Relaxed structures: WMo3Se2Te6

In WMo3Se2Te6, one W atom in 4 was replaced by Sc, Fe or Sb. All runs used one cell of 48 atoms, in which the atoms and the lattice relaxed.

Sc substituting for W in WMo3Se2Te6 (P3m1), 1 in 4, spin-polarized, relaxed in rVV10:
{"group": "P3m1", "cell": {"a": 7.113, "c": 27.942}, "sites": [["Mo", "1a", 0, 0, 0.3712], ["Mo", "1b", "1/3", "2/3", 0.1142], ["Mo", "1b", "1/3", "2/3", 0.6271], ["Mo", "3d", 0.3336, 0.1668, 0.1144], ["Mo", "3d", 0.3339, 0.167, 0.6272], ["Mo", "3d", 0.5, 0, 0.3712], ["Sc", "1a", 0, 0, 0.8886], ["Se", "1a", 0, 0, 0.0572], ["Se", "1b", "1/3", "2/3", 0.9398], ["Se", "3d", 0, 0.5, 0.0569], ["Se", "3d", 0.3374, 0.1687, 0.9479], ["Te", "1a", 0, 0, 0.1808], ["Te", "1a", 0, 0, 0.5615], ["Te", "1a", 0, 0, 0.6929], ["Te", "1b", "1/3", "2/3", 0.3054], ["Te", "1b", "1/3", "2/3", 0.4371], ["Te", "1b", "1/3", "2/3", 0.8274], ["Te", "3d", 0.0002, 0.5001, 0.1807], ["Te", "3d", 0.0007, 0.5003, 0.6932], ["Te", "3d", 0.3333, 0.1666, 0.4371], ["Te", "3d", 0.3334, 0.1667, 0.3054], ["Te", "3d", 0.3375, 0.1687, 0.8161], ["Te", "3d", 0.5001, 0.0002, 0.5613], ["W", "3d", 0.5205, 0.041, 0.8876]]}

Fe substituting for W in WMo3Se2Te6 (P3m1), 1 in 4, spin-polarized, relaxed in rVV10:
{"group": "P3m1", "cell": {"a": 7.082, "c": 27.866}, "sites": [["Fe", "1a", 0, 0, 0.8863], ["Mo", "1a", 0, 0, 0.3713], ["Mo", "1b", "1/3", "2/3", 0.113], ["Mo", "1b", "1/3", "2/3", 0.6285], ["Mo", "3d", 0, 0.5, 0.3713], ["Mo", "3d", 0.3332, 0.1666, 0.1132], ["Mo", "3d", 0.3336, 0.1668, 0.6287], ["Se", "1a", 0, 0, 0.0555], ["Se", "1b", "1/3", "2/3", 0.946], ["Se", "3d", 0.3238, 0.1619, 0.9424], ["Se", "3d", 0.5003, 0.0006, 0.0553], ["Te", "1a", 0, 0, 0.1799], ["Te", "1a", 0, 0, 0.5625], ["Te", "1a", 0, 0, 0.6949], ["Te", "1b", "1/3", "2/3", 0.3051], ["Te", "1b", "1/3", "2/3", 0.4376], ["Te", "1b", "1/3", "2/3", 0.8207], ["Te", "3d", 0.0002, 0.5001, 0.1798], ["Te", "3d", 0.0004, 0.5002, 0.695], ["Te", "3d", 0.3328, 0.1664, 0.8208], ["Te", "3d", 0.3333, 0.1666, 0.4376], ["Te", "3d", 0.3334, 0.1667, 0.3051], ["Te", "3d", 0.5001, 0.0002, 0.5624], ["W", "3d", 0.0018, 0.5009, 0.8878]]}

Sb substituting for W in WMo3Se2Te6 (P3m1), 1 in 4, spin-polarized, relaxed in rVV10:
{"group": "P3m1", "cell": {"a": 7.151, "c": 27.844}, "sites": [["Mo", "1a", 0, 0, 0.3713], ["Mo", "1b", "1/3", "2/3", 0.1147], ["Mo", "1b", "1/3", "2/3", 0.6272], ["Mo", "3d", 0.3334, 0.1667, 0.1145], ["Mo", "3d", 0.3337, 0.1669, 0.6273], ["Mo", "3d", 0.5, 0, 0.3713], ["Sb", "1a", 0, 0, 0.8981], ["Se", "1a", 0, 0, 0.057], ["Se", "1b", "1/3", "2/3", 0.9395], ["Se", "3d", 0.0006, 0.5003, 0.0572], ["Se", "3d", 0.365, 0.1825, 0.9485], ["Te", "1a", 0, 0, 0.1808], ["Te", "1a", 0, 0, 0.5615], ["Te", "1a", 0, 0, 0.693], ["Te", "1b", "1/3", "2/3", 0.3055], ["Te", "1b", "1/3", "2/3", 0.4371], ["Te", "1b", "1/3", "2/3", 0.8208], ["Te", "3d", 0.0004, 0.5002, 0.6932], ["Te", "3d", 0.3333, 0.1667, 0.4371], ["Te", "3d", 0.3333, 0.1667, 0.3055], ["Te", "3d", 0.3489, 0.1745, 0.8159], ["Te", "3d", 0.5, 0.0001, 0.5614], ["Te", "3d", 0.5001, 0.0002, 0.1809], ["W", "3d", 0.5062, 0.0125, 0.8851]]}
